Relaxed structures: GeSiO4

One point defect at a time was put into GeSiO4: O vacancy (next to 2 Ge and 1 Si); Si-on-Ge antisite; H interstitial. The perfect cell has 48 atoms. Its lattice was held, and the atoms relaxed.

A neutral O vacancy (next to 2 Ge and 1 Si) in GeSiO4 (I41md), 48-atom cell, relaxed in r2SCAN:
47
Lattice="0 6.0808 5.5444 6.0808 0 -5.5444 -6.0808 0 -5.5444" pbc="T T T"
Ge 0 0.001 -9.689
O -3.035 1.149 -6.987
O 3.035 1.149 -6.987
O 0 1.901 -6.884
O 0 4.273 -6.918
Si 0 3.145 -5.654
O -1.158 0.051 -5.587
O 1.158 0.051 -5.587
O -1.806 2.998 -5.469
O 1.806 2.998 -5.469
O 0 4.127 -4.241
Ge 0 0.473 -4.125
O -3.039 1.17 -4.089
O 3.039 1.17 -4.089
Si -3.038 3.033 -4.149
Si 3.038 3.033 -4.149
Ge 0 2.93 -2.812
O -4.198 3.031 -2.837
O -1.866 3.004 -2.844
O 1.866 3.004 -2.844
O 4.198 3.031 -2.837
Si -3.053 6.064 -2.76
Si 3.053 6.064 -2.76
O -1.194 0.018 -2.695
O 1.194 0.018 -2.695
O -1.183 6.058 -2.7
O 1.183 6.058 -2.7
Si 0 0.013 -1.38
Ge -3.048 3.01 -1.387
Ge 3.048 3.01 -1.387
O -3.037 4.89 -1.439
O 3.037 4.89 -1.439
Si 0 6.036 -1.36
O 0 1.841 -1.288
O 0 4.2 -1.341
Si 0 3.075 0.02
O -4.912 6.048 -0.049
O 4.912 6.048 -0.049
Ge -3.029 6.065 0.01
Ge 3.029 6.065 0.01
O -1.891 3.025 0.062
O 1.891 3.025 0.062
O 0 1.853 1.311
O 0 4.211 1.293
O -3.05 4.877 1.455
O 3.05 4.877 1.455
Ge 0 3.082 2.701

A neutral O vacancy (next to 2 Ge and 1 Si) in GeSiO4 (I41md), 48-atom cell, relaxed in PBEsol:
47
Lattice="0 6.0988 5.5677 6.0988 0 -5.5677 -6.0988 0 -5.5677" pbc="T T T"
Ge 0 0.002 -9.73
O -3.044 1.15 -7.018
O 3.044 1.15 -7.018
O 0 1.903 -6.914
O 0 4.283 -6.944
Si 0 3.147 -5.674
O -1.16 0.05 -5.615
O 1.16 0.05 -5.615
O -1.812 3.002 -5.489
O 1.812 3.002 -5.489
O 0 4.139 -4.259
Si -3.046 3.041 -4.167
Si 3.046 3.041 -4.167
Ge 0 0.474 -4.144
O -3.046 1.173 -4.105
O 3.046 1.173 -4.105
O -4.209 3.039 -2.851
O -1.873 3.012 -2.857
O 1.873 3.012 -2.857
O 4.209 3.039 -2.851
Ge 0 2.942 -2.82
Si -3.063 6.082 -2.772
Si 3.063 6.082 -2.772
O -1.198 0.017 -2.704
O 1.198 0.017 -2.704
O -1.187 6.078 -2.71
O 1.187 6.078 -2.71
Si 0 0.013 -1.386
Ge -3.057 3.018 -1.392
Ge 3.057 3.018 -1.392
O -3.047 4.905 -1.447
O 3.047 4.905 -1.447
Si 0 6.061 -1.369
O 0 1.848 -1.29
O 0 4.213 -1.347
O -4.928 6.065 -0.051
O 4.928 6.065 -0.051
Si 0 3.088 0.02
Ge -3.038 6.082 0.011
Ge 3.038 6.082 0.011
O -1.897 3.035 0.065
O 1.897 3.035 0.065
O 0 1.864 1.314
O 0 4.233 1.297
O -3.06 4.891 1.463
O 3.06 4.891 1.463
Ge 0 3.096 2.711

A neutral O vacancy (next to 2 Ge and 1 Si) in GeSiO4 (I41md), 48-atom cell, relaxed in r2SCAN+rVV10:
47
Lattice="0 6.0645 5.5428 6.0645 0 -5.5428 -6.0645 0 -5.5428" pbc="T T T"
Ge 0 0.001 -9.686
O -3.028 1.148 -6.984
O 3.028 1.148 -6.984
O 0 1.889 -6.883
O 0 4.26 -6.913
O -1.157 0.05 -5.587
O 1.157 0.05 -5.587
Si 0 3.131 -5.648
O -1.801 2.988 -5.467
O 1.801 2.988 -5.467
O 0 4.12 -4.239
Ge 0 0.455 -4.124
O -3.032 1.169 -4.088
O 3.032 1.169 -4.088
Si -3.031 3.025 -4.148
Si 3.031 3.025 -4.148
Ge 0 2.916 -2.816
O -4.189 3.023 -2.835
O -1.86 2.996 -2.843
O 1.86 2.996 -2.843
O 4.189 3.023 -2.835
Si -3.043 6.048 -2.759
Si 3.043 6.048 -2.759
O -1.194 0.015 -2.694
O 1.194 0.015 -2.694
O -1.182 6.044 -2.7
O 1.182 6.044 -2.7
Si 0 0.013 -1.378
Ge -3.038 3.003 -1.386
Ge 3.038 3.003 -1.386
O -3.028 4.875 -1.438
O 3.028 4.875 -1.438
Si 0 6.025 -1.361
O 0 1.835 -1.289
O 0 4.192 -1.343
Si 0 3.072 0.018
O -4.898 6.032 -0.049
Ge -3.022 6.049 0.011
Ge 3.022 6.049 0.011
O 4.898 6.032 -0.049
O -1.882 3.018 0.062
O 1.882 3.018 0.062
O 0 1.852 1.31
O 0 4.212 1.294
O -3.042 4.862 1.454
O 3.042 4.862 1.454
Ge 0 3.077 2.701

A neutral Si-on-Ge antisite in GeSiO4 (I41md), 48-atom cell, relaxed in r2SCAN:
{"group": "Fmm2", "cell": {"a": 12.162, "b": 12.162, "c": 11.089}, "sites": [["Ge", "4a", 0, 0, 0.3752], ["Ge", "8b", 0.25, 0.25, 0.125], ["Ge", "8c", 0, 0.2492, 0.9997], ["Ge", "8d", 0.248, 0, 0.7505], ["O", "8c", 0, 0.0936, 0.9995], ["O", "8c", 0, 0.0949, 0.7507], ["O", "8c", 0, 0.0959, 0.5066], ["O", "8c", 0, 0.0972, 0.2436], ["O", "8d", 0.1488, 0, 0.8804], ["O", "8d", 0.1523, 0, 0.1193], ["O", "8d", 0.1527, 0, 0.6194], ["O", "8d", 0.156, 0, 0.3808], ["O", "16e", 0.0956, 0.2497, 0.6309], ["O", "16e", 0.0976, 0.2487, 0.3694], ["O", "16e", 0.2489, 0.1526, 0.9943], ["O", "16e", 0.2494, 0.1541, 0.7557], ["Si", "4a", 0, 0, 0.1224], ["Si", "4a", 0, 0, 0.6269], ["Si", "4a", 0, 0, 0.8754], ["Si", "8b", 0.25, 0.25, 0.3745], ["Si", "8c", 0, 0.2497, 0.7503], ["Si", "8d", 0.2478, 0, 0.999]]}

A neutral Si-on-Ge antisite in GeSiO4 (I41md), 48-atom cell, relaxed in r2SCAN+rVV10:
{"group": "Fmm2", "cell": {"a": 12.129, "b": 12.129, "c": 11.086}, "sites": [["Ge", "4a", 0, 0, 0.3752], ["Ge", "8b", 0.25, 0.25, 0.125], ["Ge", "8c", 0, 0.2492, 0.9997], ["Ge", "8d", 0.248, 0, 0.7505], ["O", "8c", 0, 0.0938, 0.9995], ["O", "8c", 0, 0.0951, 0.7507], ["O", "8c", 0, 0.096, 0.5066], ["O", "8c", 0, 0.0974, 0.2436], ["O", "8d", 0.1487, 0, 0.8804], ["O", "8d", 0.1521, 0, 0.1193], ["O", "8d", 0.1525, 0, 0.6194], ["O", "8d", 0.1558, 0, 0.3808], ["O", "16e", 0.0957, 0.2497, 0.6309], ["O", "16e", 0.0978, 0.2487, 0.3694], ["O", "16e", 0.2489, 0.1524, 0.9943], ["O", "16e", 0.2494, 0.1539, 0.7557], ["Si", "4a", 0, 0, 0.1224], ["Si", "4a", 0, 0, 0.6269], ["Si", "4a", 0, 0, 0.8754], ["Si", "8b", 0.25, 0.25, 0.3745], ["Si", "8c", 0, 0.2496, 0.7503], ["Si", "8d", 0.2478, 0, 0.999]]}
